Relaxed structures: GeSi5N8

In GeSi5N8, one Si atom in 10 (site 3 of 5) was replaced by Al or Ga. All runs used one cell of 28 atoms, in which the atoms and the lattice relaxed.

Al substituting for Si (site 3 of 5) in GeSi5N8 (Pm), 1 in 10, spin-polarized, relaxed in PBEsol (VASP):
28
Lattice="0 -5.8931 0 7.7665 0 0.0364 -3.8518 2.9466 6.6801" pbc="T T T"
N 5.296 -2.946 0.223
N 5.296 -0.001 0.223
Si 5.263 -4.42 1.156
Si 5.268 -1.473 1.166
Si 2.303 -4.42 1.545
Si 2.305 -1.473 1.556
N 1.491 -2.946 2.009
N 1.491 -0.001 2.009
N -1.095 -4.42 2.136
N -1.079 -1.473 2.113
N 3.893 -4.42 2.182
N 3.907 -1.473 2.272
Ge -0.217 -2.945 2.707
Ge -0.217 -0.001 2.707
Si 4.146 -1.473 4.046
Al 4.136 1.473 4.016
N 0.019 -2.927 4.529
N 4.991 -2.883 4.538
N 4.991 -0.064 4.538
N 0.019 -0.02 4.529
N 2.496 -1.473 4.707
N 2.423 1.473 4.722
Si 1.652 -2.953 5.166
Si 1.652 0.006 5.166
Si -1.414 -2.929 5.54
Si -1.414 -0.017 5.54
N -1.397 -1.473 6.501
N -1.401 1.473 6.49

Ga substituting for Si (site 3 of 5) in GeSi5N8 (Pm), 1 in 10, relaxed in PBEsol (VASP):
28
Lattice="0 -5.9049 0 7.7879 0 0.0378 -3.8612 2.9524 6.6847" pbc="T T T"
N 5.312 -2.951 0.223
N 5.312 -0.001 0.223
Si 5.287 -4.429 1.152
Si 5.285 -1.476 1.168
Si 2.304 -4.429 1.545
Si 2.313 -1.476 1.56
N 1.497 -2.951 2.011
N 1.497 -0.002 2.011
N -1.094 -4.429 2.134
N -1.077 -1.476 2.105
N 3.903 -4.429 2.157
N 3.921 -1.476 2.277
Ge -0.217 -2.95 2.708
Ge -0.217 -0.003 2.708
Ga 4.153 1.476 4.028
Si 4.149 -1.476 4.053
N 0.016 -2.928 4.53
N 0.016 -0.024 4.53
N 5.017 -2.861 4.559
N 5.017 -0.092 4.559
N 2.497 -1.476 4.708
N 2.39 1.476 4.724
Si 1.644 -2.953 5.169
Si 1.644 0.001 5.169
Si -1.405 -2.932 5.55
Si -1.405 -0.02 5.55
N -1.389 -1.476 6.51
N -1.399 1.476 6.495
